Magnetic moments of HoFe4Ga4Al4 (I4/mmm)

The starting structure is that of YCu4Al8 (I4/mmm), with Y replaced by Ho, Cu replaced by Fe, and the Al on one of its sites replaced by Ga.

Method
VASP relaxed the atoms and the lattice in PBE, with PBE PAW potentials (Al, Fe_pv, Ga_d, Ho_3), a 520 eV cutoff, Gaussian smearing of 0.1 eV and 6×6×6 k-points along the computed cell's own vectors. The spins are collinear and spin–orbit coupling is left out, so no moment has an orbital part. An atom's moment is the part within a sphere round it, so the atoms' moments needn't add up to the cell's. In a test, such moments on V to Ni lay typically 0.2 to 0.4 μB from measured ordered moments. In a test, a search of spin orders like the one below ended with antiparallel spins for three in four known antiferromagnets, and with parallel ones for seven in eight ferromagnets.

Computing times, on virtual CPUs of a shared server
Method | k-points | Work | Runs | Total CPU time
PBE (VASP) | 6×6×6 | 1 cell of 13 atoms, relaxed | 6 | 4.7 h
A total includes any relaxation, mostly from another method's geometry, and further runs for band edges, spin states, other properties or references, whose cells and meshes can differ.

The 4f electrons of Ho are frozen in the core, as in Ho³⁺, so no computed moment includes theirs. By Hund's rules the free ion has 10 μB, from spin and orbit together, and a crystal's field can lower that. The PBE formation energy is against the pure elements, each relaxed by the same method, and has no fitted corrections. In a test on known compounds, such values lay typically 0.05 eV per atom from measured enthalpies, and over 0.18 in one case of ten. It doesn't show whether the crystal is stable against other compounds.

Results
Net spin moment of the 13-atom cell, without the 4f electrons of Ho: PBE gives 5.72 μB
Formation energy: PBE gives −0.360 eV/atom
Volume: PBE gives 14.60 Å³ per atom

In PBE the state given has parallel spins, and no gap or one of under 0.1 eV. Its spins started with sizes of 3 μB on Fe. The crystal was first relaxed from a start with parallel spins, and two other patterns of signs were then tried at that geometry. The first state is the one given. The nearest other had antiparallel spins that cancel, and lay 12 meV per atom of Fe above it. An order that wasn't tried may lie lower. The relaxation kept the symmetry of the atoms and their starting spins. Any distortions of under 0.02 Å were then averaged out.

Structure
The crystal is tetragonal, I4/mmm (No. 139), with a = 8.727 Å, c = 4.985 Å. These and the sites are of the conventional cell, and the computed one has 13 atoms.

Element | Site | Position | Spin moment in PBE, without the 4f electrons of Ho (μB)
Al | 8i | 0, 0.3420, 0 | −0.02
Fe | 8f | 1/4, 1/4, 1/4 | 1.56
Ga | 8j | 0, 0.2237, 1/2 | −0.04
Ho | 2a | 0, 0, 0 | −0.09